Crystal record: Ga3Al2P3As2 (R3m)

The starting structure is that of GaP (F-43m), with 2/5 of the Ga replaced by Al and 2/5 of the P replaced by As in one ordered arrangement.

LDA: plane-wave DFT (Quantum ESPRESSO), gave the structure
PET-OMat-S: machine-learned potential, relaxed for itself

Computing times, on virtual CPUs of a shared server
Method | k-points | One run
LDA (Quantum ESPRESSO) | 8×8×8 | 5.9 min on 8 CPUs
PET-OMat-S | n/a | under 1 s on 1 CPU
One run is the wall time to compute the 10-atom cell from scratch, at fixed geometry with those k-points, plus any analysis of its bands, orbitals and charges, which differs between methods.

The formation energy's elemental references include orthorhombic P.

Trigonal, R3m (No. 160, hexagonal axes), with a = 3.882 Å, c = 47.588 Å
Al 3a (0, 0, 0.0000), 3a (0, 0, 0.8009)
P 3a (0, 0, 0.5484), 3a (0, 0, 0.1500), 3a (0, 0, 0.7515)
Ga 3a (0, 0, 0.5974), 3a (0, 0, 0.1993), 3a (0, 0, 0.4023)
As 3a (0, 0, 0.9488), 3a (0, 0, 0.3513)

Property | LDA | PET-OMat-S
Band gap (eV) | 1.14 | n/a
Formation energy (eV/atom) | −0.430 | −0.447
Volume per atom (Å³) | 20.71 | 21.95
Bulk modulus (GPa) | n/a | 71
Highest TO phonon at Γ (cm⁻¹) | n/a | 435

In LDA the gap is indirect; the valence edge is mainly As p.

At 0 K, LDA in the program VASP finds no imaginary vibration at the zone centre.